Relaxed structures: InGaTe2

In InGaTe2, every Te atom was replaced by O or Se. Each began in the structure of InGaTe2, and the atoms and the lattice relaxed within its symmetry.

InGaO2 (R3m), relaxed in PBE+D3(BJ) (VASP):
{"group": "R3m", "cell": {"a": 3.222, "c": 20.846}, "sites": [["Ga", "3a", 0, 0, 0.9439], ["In", "3a", 0, 0, 0.1218], ["O", "3a", 0, 0, 0.6362], ["O", "3a", 0, 0, 0.8557]]}
